Cubic W3FeCo2C from first principles

The starting structure is that of Mo3Fe3C (Fd-3m), with the Fe on one of its sites replaced by Co, and Mo replaced by W.

VASP relaxed the atoms and the lattice in PBE, with PBE PAW potentials (C, Fe_pv, Co, W_sv), a 520 eV cutoff, Gaussian smearing of 0.1 eV and 4×4×4 k-points along the computed cell's own vectors. The spins are collinear and spin–orbit coupling is left out, so no moment has an orbital part. An atom's moment is the part within a sphere round it, so the atoms' moments needn't add up to the cell's. In a test, such moments on V to Ni lay typically 0.2 to 0.4 μB from measured ordered moments.

Computing times, on virtual CPUs of a shared Intel Xeon server
Method | k-points | Work | Runs | Total CPU time
PBE (VASP) | 4×4×4 | 1 cell of 28 atoms, relaxed | 5 | 10 h
A total includes any relaxation, mostly from another method's geometry, and further runs for band edges, spin states, other properties or references, whose cells and meshes can differ.

The PBE formation energy is against the pure elements, each relaxed by the same method, and has no fitted corrections. In a test on known compounds, such values lay typically 0.05 eV per atom from measured enthalpies, and over 0.18 in one case of ten. It doesn't show whether the crystal is stable against other compounds.

The crystal is cubic (Fd-3m). Its 28-atom cell in extended XYZ format, in Å:
28
Lattice="0 5.5432 5.5432 5.5432 0 5.5432 5.5432 5.5432 0" pbc="T T T"
C 6.929 4.157 4.157
C 4.157 6.929 4.157
C 4.157 4.157 6.929
C 6.929 6.929 6.929
Fe 1.386 4.157 4.157
Fe 4.157 1.386 4.157
Fe 4.157 4.157 1.386
Fe 1.386 1.386 1.386
Co 10.198 6.431 6.431
Co 6.431 10.198 6.431
Co 6.431 6.431 10.198
Co 10.198 10.198 10.198
Co 3.66 1.883 1.883
Co 1.883 3.66 1.883
Co 1.883 1.883 3.66
Co 3.66 3.66 3.66
W 5.543 5.543 3.323
W 5.543 5.543 7.763
W 5.543 3.323 5.543
W 5.543 7.763 5.543
W 3.323 5.543 5.543
W 7.763 5.543 5.543
W 8.315 8.315 10.535
W 8.315 8.315 6.095
W 8.315 10.535 8.315
W 8.315 6.095 8.315
W 10.535 8.315 8.315
W 6.095 8.315 8.315

Spin moments in μB, in the same order of atoms:
PBE: 0.00 0.00 0.00 0.00 1.95 1.95 1.95 1.95 0.93 0.93 0.93 0.93 0.93 0.93 0.93 0.93 0.01 0.01 0.01 0.01 0.01 0.01 0.01 0.01 0.01 0.01 0.01 0.01

Net spin moment of the 28-atom cell: PBE gives 15.31 μB
Formation energy: PBE gives −0.026 eV/atom
Volume: PBE gives 12.17 Å³ per atom

In PBE the state given has parallel spins, and no gap or one of under 0.1 eV. Its spins started with sizes of 3 μB on Fe and 2.5 μB on Co. The crystal was first relaxed from a start with parallel spins, and two other patterns of signs were then tried at that geometry. Both ended with much the same moments as the first. An order that wasn't tried may lie lower. The relaxation kept the symmetry of the atoms and their starting spins. Any distortions of under 0.02 Å were then averaged out.